Relaxed structures: Ba4Hf3O10

A uniaxial stress strained Ba4Hf3O10 along [001]. Positive strain is tensile. Indices refer to the conventional cell of the ordered crystal (I4/mmm). The atoms and the rest of the lattice relaxed, so that the only stress is the imposed one.

Ba4Hf3O10 (I4/mmm), relaxed in HSE06 (VASP):
{"group": "I4/mmm", "cell": {"a": 4.156, "c": 30.038}, "sites": [["Ba", "4e", 0, 0, 0.2963], ["Ba", "4e", 0, 0, 0.4313], ["Hf", "2a", 0, 0, 0], ["Hf", "4e", 0, 0, 0.1393], ["O", "4c", 0, 0.5, 0], ["O", "4e", 0, 0, 0.0692], ["O", "4e", 0, 0, 0.208], ["O", "8g", 0, 0.5, 0.1385]]}

Ba4Hf3O10 (I4/mmm), -1% uniaxial strain along [001], relaxed in HSE06 (VASP):
{"group": "I4/mmm", "cell": {"a": 4.165, "c": 29.735}, "sites": [["Ba", "4e", 0, 0, 0.2963], ["Ba", "4e", 0, 0, 0.4312], ["Hf", "2a", 0, 0, 0], ["Hf", "4e", 0, 0, 0.1396], ["O", "4c", 0, 0.5, 0], ["O", "4e", 0, 0, 0.0694], ["O", "4e", 0, 0, 0.2086], ["O", "8g", 0, 0.5, 0.1387]]}

Ba4Hf3O10 (I4/mmm), -1% uniaxial strain along [001], relaxed in PBEsol (VASP):
{"group": "I4/mmm", "cell": {"a": 4.153, "c": 29.586}, "sites": [["Ba", "4e", 0, 0, 0.2963], ["Ba", "4e", 0, 0, 0.4311], ["Hf", "2a", 0, 0, 0], ["Hf", "4e", 0, 0, 0.1399], ["O", "4c", 0, 0.5, 0], ["O", "4e", 0, 0, 0.0696], ["O", "4e", 0, 0, 0.2093], ["O", "8g", 0, 0.5, 0.1389]]}

Ba4Hf3O10 (I4/mmm), -1% uniaxial strain along [001], relaxed in r2SCAN (VASP):
{"group": "I4/mmm", "cell": {"a": 4.17, "c": 29.801}, "sites": [["Ba", "4e", 0, 0, 0.2963], ["Ba", "4e", 0, 0, 0.4312], ["Hf", "2a", 0, 0, 0], ["Hf", "4e", 0, 0, 0.1395], ["O", "4c", 0, 0.5, 0], ["O", "4e", 0, 0, 0.0694], ["O", "4e", 0, 0, 0.2085], ["O", "8g", 0, 0.5, 0.1386]]}

Ba4Hf3O10 (I4/mmm), -2% uniaxial strain along [001], relaxed in HSE06 (VASP):
{"group": "I4/mmm", "cell": {"a": 4.175, "c": 29.434}, "sites": [["Ba", "4e", 0, 0, 0.2963], ["Ba", "4e", 0, 0, 0.4311], ["Hf", "2a", 0, 0, 0], ["Hf", "4e", 0, 0, 0.1399], ["O", "4c", 0, 0.5, 0], ["O", "4e", 0, 0, 0.0696], ["O", "4e", 0, 0, 0.2092], ["O", "8g", 0, 0.5, 0.1389]]}

Ba4Hf3O10 (I4/mmm), -2% uniaxial strain along [001], relaxed in PBEsol (VASP):
{"group": "I4/mmm", "cell": {"a": 4.162, "c": 29.287}, "sites": [["Ba", "4e", 0, 0, 0.2965], ["Ba", "4e", 0, 0, 0.431], ["Hf", "2a", 0, 0, 0], ["Hf", "4e", 0, 0, 0.1402], ["O", "4c", 0, 0.5, 0], ["O", "4e", 0, 0, 0.0697], ["O", "4e", 0, 0, 0.2099], ["O", "8g", 0, 0.5, 0.139]]}

Ba4Hf3O10 (I4/mmm), -2% uniaxial strain along [001], relaxed in r2SCAN (VASP):
{"group": "I4/mmm", "cell": {"a": 4.18, "c": 29.5}, "sites": [["Ba", "4e", 0, 0, 0.2963], ["Ba", "4e", 0, 0, 0.4311], ["Hf", "2a", 0, 0, 0], ["Hf", "4e", 0, 0, 0.1398], ["O", "4c", 0, 0.5, 0], ["O", "4e", 0, 0, 0.0695], ["O", "4e", 0, 0, 0.2091], ["O", "8g", 0, 0.5, 0.1388]]}

Ba4Hf3O10 (I4/mmm), -3% uniaxial strain along [001], relaxed in HSE06 (VASP):
{"group": "I4/mmm", "cell": {"a": 4.185, "c": 29.134}, "sites": [["Ba", "4e", 0, 0, 0.2965], ["Ba", "4e", 0, 0, 0.431], ["Hf", "2a", 0, 0, 0], ["Hf", "4e", 0, 0, 0.1402], ["O", "4c", 0, 0.5, 0], ["O", "4e", 0, 0, 0.0697], ["O", "4e", 0, 0, 0.2098], ["O", "8g", 0, 0.5, 0.1391]]}

Ba4Hf3O10 (I4/mmm), -3% uniaxial strain along [001], relaxed in PBEsol (VASP):
{"group": "I4/mmm", "cell": {"a": 4.172, "c": 28.988}, "sites": [["Ba", "4e", 0, 0, 0.2967], ["Ba", "4e", 0, 0, 0.4309], ["Hf", "2a", 0, 0, 0], ["Hf", "4e", 0, 0, 0.1405], ["O", "4c", 0, 0.5, 0], ["O", "4e", 0, 0, 0.0699], ["O", "4e", 0, 0, 0.2105], ["O", "8g", 0, 0.5, 0.1392]]}

Ba4Hf3O10 (I4/mmm), -3% uniaxial strain along [001], relaxed in r2SCAN (VASP):
{"group": "I4/mmm", "cell": {"a": 4.19, "c": 29.199}, "sites": [["Ba", "4e", 0, 0, 0.2964], ["Ba", "4e", 0, 0, 0.431], ["Hf", "2a", 0, 0, 0], ["Hf", "4e", 0, 0, 0.1401], ["O", "4c", 0, 0.5, 0], ["O", "4e", 0, 0, 0.0697], ["O", "4e", 0, 0, 0.2097], ["O", "8g", 0, 0.5, 0.1389]]}

Ba4Hf3O10 (I4/mmm), -3% uniaxial strain along [001], other dimensions held, relaxed in HSE06 (VASP):
{"group": "I4/mmm", "cell": {"a": 4.156, "c": 29.134}, "sites": [["Ba", "4e", 0, 0, 0.2963], ["Ba", "4e", 0, 0, 0.4309], ["Hf", "2a", 0, 0, 0], ["Hf", "4e", 0, 0, 0.1402], ["O", "4c", 0, 0.5, 0], ["O", "4e", 0, 0, 0.0697], ["O", "4e", 0, 0, 0.2099], ["O", "8g", 0, 0.5, 0.139]]}

Ba4Hf3O10 (I4/mmm), -3% uniaxial strain along [001], other dimensions held, relaxed in PBEsol (VASP):
{"group": "I4/mmm", "cell": {"a": 4.144, "c": 28.988}, "sites": [["Ba", "4e", 0, 0, 0.2965], ["Ba", "4e", 0, 0, 0.4309], ["Hf", "2a", 0, 0, 0], ["Hf", "4e", 0, 0, 0.1405], ["O", "4c", 0, 0.5, 0], ["O", "4e", 0, 0, 0.0699], ["O", "4e", 0, 0, 0.2106], ["O", "8g", 0, 0.5, 0.1391]]}

Ba4Hf3O10 (I4/mmm), -3% uniaxial strain along [001], other dimensions held, relaxed in r2SCAN (VASP):
{"group": "I4/mmm", "cell": {"a": 4.162, "c": 29.199}, "sites": [["Ba", "4e", 0, 0, 0.2963], ["Ba", "4e", 0, 0, 0.431], ["Hf", "2a", 0, 0, 0], ["Hf", "4e", 0, 0, 0.1401], ["O", "4c", 0, 0.5, 0], ["O", "4e", 0, 0, 0.0697], ["O", "4e", 0, 0, 0.2098], ["O", "8g", 0, 0.5, 0.1389]]}
